Relaxed structures: IrGe

Biaxial strain was applied to IrGe in the (001) plane. Positive strain is tensile. The atoms and the rest of the lattice relaxed, so that the only stress is the imposed one.

IrGe (Pnma), relaxed in TPSS (VASP):
{"group": "Pnma", "cell": {"a": 5.635, "b": 3.505, "c": 6.344}, "sites": [["Ge", "4c", 0.1898, 0.25, 0.4261], ["Ir", "4c", 0.0056, 0.25, 0.7955]]}

IrGe (Pnma), relaxed in optB88-vdW (SIESTA):
{"group": "Pnma", "cell": {"a": 5.629, "b": 3.685, "c": 6.303}, "sites": [["Ge", "4c", 0.1971, 0.25, 0.4163], ["Ir", "4c", 0.0026, 0.25, 0.7907]]}

IrGe (Pnma), -1% biaxial strain in the (001) plane, relaxed in r2SCAN (VASP):
{"group": "Pnma", "cell": {"a": 5.514, "b": 3.559, "c": 6.34}, "sites": [["Ge", "4c", 0.1944, 0.25, 0.423], ["Ir", "4c", 0.0023, 0.25, 0.7898]]}

IrGe (Pnma), -1% biaxial strain in the (001) plane, relaxed in PBEsol (VASP):
{"group": "Pnma", "cell": {"a": 5.495, "b": 3.541, "c": 6.308}, "sites": [["Ge", "4c", 0.1912, 0.25, 0.4228], ["Ir", "4c", 0.0048, 0.25, 0.7936]]}

IrGe (Pnma), -1% biaxial strain in the (001) plane, relaxed in TPSS (VASP):
{"group": "Pnma", "cell": {"a": 5.58, "b": 3.47, "c": 6.419}, "sites": [["Ge", "4c", 0.19, 0.25, 0.4284], ["Ir", "4c", 0.0051, 0.25, 0.7947]]}

IrGe (Pnma), -1% biaxial strain in the (001) plane, relaxed in optB88-vdW (SIESTA):
{"group": "Pnma", "cell": {"a": 5.572, "b": 3.649, "c": 6.377}, "sites": [["Ge", "4c", 0.1967, 0.25, 0.419], ["Ir", "4c", 0.0022, 0.25, 0.7904]]}

IrGe (Pnma), -0.5% biaxial strain in the (001) plane, relaxed in r2SCAN (VASP):
{"group": "Pnma", "cell": {"a": 5.542, "b": 3.577, "c": 6.303}, "sites": [["Ge", "4c", 0.1944, 0.25, 0.4217], ["Ir", "4c", 0.0022, 0.25, 0.79]]}

IrGe (Pnma), -0.5% biaxial strain in the (001) plane, relaxed in PBEsol (VASP):
{"group": "Pnma", "cell": {"a": 5.523, "b": 3.559, "c": 6.269}, "sites": [["Ge", "4c", 0.1911, 0.25, 0.4215], ["Ir", "4c", 0.0048, 0.25, 0.7939]]}

IrGe (Pnma), -0.5% biaxial strain in the (001) plane, relaxed in TPSS (VASP):
{"group": "Pnma", "cell": {"a": 5.608, "b": 3.488, "c": 6.38}, "sites": [["Ge", "4c", 0.1899, 0.25, 0.4273], ["Ir", "4c", 0.0054, 0.25, 0.7952]]}

IrGe (Pnma), -0.5% biaxial strain in the (001) plane, relaxed in optB88-vdW (SIESTA):
{"group": "Pnma", "cell": {"a": 5.6, "b": 3.668, "c": 6.342}, "sites": [["Ge", "4c", 0.1973, 0.25, 0.4175], ["Ir", "4c", 0.0026, 0.25, 0.7904]]}

IrGe (Pnma), +0.5% biaxial strain in the (001) plane, relaxed in r2SCAN (VASP):
{"group": "Pnma", "cell": {"a": 5.598, "b": 3.613, "c": 6.234}, "sites": [["Ge", "4c", 0.1943, 0.25, 0.4193], ["Ir", "4c", 0.0017, 0.25, 0.7902]]}

IrGe (Pnma), +0.5% biaxial strain in the (001) plane, relaxed in PBEsol (VASP):
{"group": "Pnma", "cell": {"a": 5.578, "b": 3.595, "c": 6.196}, "sites": [["Ge", "4c", 0.1909, 0.25, 0.419], ["Ir", "4c", 0.0047, 0.25, 0.7943]]}

IrGe (Pnma), +0.5% biaxial strain in the (001) plane, relaxed in TPSS (VASP):
{"group": "Pnma", "cell": {"a": 5.664, "b": 3.523, "c": 6.305}, "sites": [["Ge", "4c", 0.1898, 0.25, 0.4249], ["Ir", "4c", 0.0058, 0.25, 0.7959]]}

IrGe (Pnma), +0.5% biaxial strain in the (001) plane, relaxed in optB88-vdW (SIESTA):
{"group": "Pnma", "cell": {"a": 5.656, "b": 3.704, "c": 6.266}, "sites": [["Ge", "4c", 0.1967, 0.25, 0.4149], ["Ir", "4c", 0.0019, 0.25, 0.7909]]}

IrGe (Pnma), +1% biaxial strain in the (001) plane, relaxed in r2SCAN (VASP):
{"group": "Pnma", "cell": {"a": 5.626, "b": 3.631, "c": 6.2}, "sites": [["Ge", "4c", 0.1943, 0.25, 0.418], ["Ir", "4c", 0.0012, 0.25, 0.7903]]}

IrGe (Pnma), +1% biaxial strain in the (001) plane, relaxed in PBEsol (VASP):
{"group": "Pnma", "cell": {"a": 5.606, "b": 3.613, "c": 6.161}, "sites": [["Ge", "4c", 0.1909, 0.25, 0.4178], ["Ir", "4c", 0.0045, 0.25, 0.7945]]}

IrGe (Pnma), +1% biaxial strain in the (001) plane, relaxed in TPSS (VASP):
{"group": "Pnma", "cell": {"a": 5.692, "b": 3.54, "c": 6.268}, "sites": [["Ge", "4c", 0.1898, 0.25, 0.4236], ["Ir", "4c", 0.0058, 0.25, 0.7962]]}

IrGe (Pnma), +1% biaxial strain in the (001) plane, relaxed in optB88-vdW (SIESTA):
{"group": "Pnma", "cell": {"a": 5.685, "b": 3.723, "c": 6.233}, "sites": [["Ge", "4c", 0.1961, 0.25, 0.4139], ["Ir", "4c", 0.0016, 0.25, 0.7912]]}

IrGe (Pnma), +1% biaxial strain in the (001) plane, other dimensions held, relaxed in r2SCAN (VASP):
{"group": "Pnma", "cell": {"a": 5.626, "b": 3.631, "c": 6.268}, "sites": [["Ge", "4c", 0.1964, 0.25, 0.4189], ["Ir", "4c", 0, 0.75, 0.2115]]}

IrGe (Pnma), +1% biaxial strain in the (001) plane, other dimensions held, relaxed in PBEsol (VASP):
{"group": "Pnma", "cell": {"a": 5.606, "b": 3.613, "c": 6.232}, "sites": [["Ge", "4c", 0.1931, 0.25, 0.4189], ["Ir", "4c", 0.0033, 0.25, 0.7924]]}

IrGe (Pnma), +1% biaxial strain in the (001) plane, other dimensions held, relaxed in TPSS (VASP):
{"group": "Pnma", "cell": {"a": 5.692, "b": 3.54, "c": 6.342}, "sites": [["Ge", "4c", 0.1914, 0.25, 0.4247], ["Ir", "4c", 0.0046, 0.25, 0.7945]]}

IrGe (Pnma), +1% biaxial strain in the (001) plane, other dimensions held, relaxed in optB88-vdW (SIESTA):
{"group": "Pnma", "cell": {"a": 5.685, "b": 3.723, "c": 6.3}, "sites": [["Ge", "4c", 0.1983, 0.25, 0.4151], ["Ir", "4c", 0.0004, 0.25, 0.7892]]}
